Relaxed structures: CaPbF4

One point defect at a time was put into strained CaPbF4: F vacancy (next to 1 Ca, 6 F and 3 Pb); Ca vacancy; Pb vacancy. The perfect cell has 24 atoms. Its lattice was held, and the atoms relaxed.

A neutral F vacancy (next to 1 Ca, 6 F and 3 Pb) in CaPbF4 (R-3m), under -1% of biaxial strain in the (0001) plane ({111} on the underlying cubic axes), 24-atom cell, spin-polarized, relaxed in PBEsol (VASP):
{"group": "R3m", "cell": {"a": 7.941, "c": 19.848}, "sites": [["Ca", "3a", 0, 0, 0.9911], ["Ca", "9b", 0.1672, 0.3344, 0.3345], ["F", "3a", 0, 0, 0.3709], ["F", "3a", 0, 0, 0.6416], ["F", "3a", 0, 0, 0.8771], ["F", "9b", 0.1681, 0.3363, 0.4504], ["F", "9b", 0.17, 0.34, 0.9609], ["F", "9b", 0.1742, 0.3483, 0.2182], ["F", "9b", 0.1782, 0.3564, 0.7045], ["Pb", "3a", 0, 0, 0.497], ["Pb", "9b", 0.1744, 0.3488, 0.8332]]}

A neutral Ca vacancy in CaPbF4 (R-3m), under -1% of biaxial strain in the (0001) plane ({111} on the underlying cubic axes), 24-atom cell, relaxed in PBEsol (VASP):
{"group": "R-3m", "cell": {"a": 7.941, "c": 19.848}, "sites": [["Ca", "9e", 0, 0.5, 0], ["F", "6c", 0, 0, 0.1298], ["F", "6c", 0, 0, 0.389], ["F", "18h", 0.0376, 0.5188, 0.1263], ["F", "18h", 0.0663, 0.5331, 0.3773], ["Pb", "3b", 0, 0, 0.5], ["Pb", "9d", 0, 0.5, 0.5]]}

A neutral Pb vacancy in CaPbF4 (R-3m), under -1% of biaxial strain in the (0001) plane ({111} on the underlying cubic axes), 24-atom cell, relaxed in PBEsol (VASP):
{"group": "C2/m", "cell": {"a": 13.755, "b": 7.941, "c": 8.05, "beta": 124.72}, "sites": [["Ca", "2c", 0, 0, 0.5], ["Ca", "2d", 0, 0.5, 0.5], ["Ca", "4f", 0.25, 0.25, 0.5], ["F", "4i", 0.1085, 0, 0.8698], ["F", "4i", 0.1099, 0, 0.3495], ["F", "4i", 0.1283, 0.5, 0.8411], ["F", "4i", 0.1498, 0.5, 0.4373], ["F", "8j", 0.1206, 0.2112, 0.1282], ["F", "8j", 0.1264, 0.2255, 0.6159], ["Pb", "2a", 0, 0, 0], ["Pb", "4e", 0.25, 0.25, 0]]}
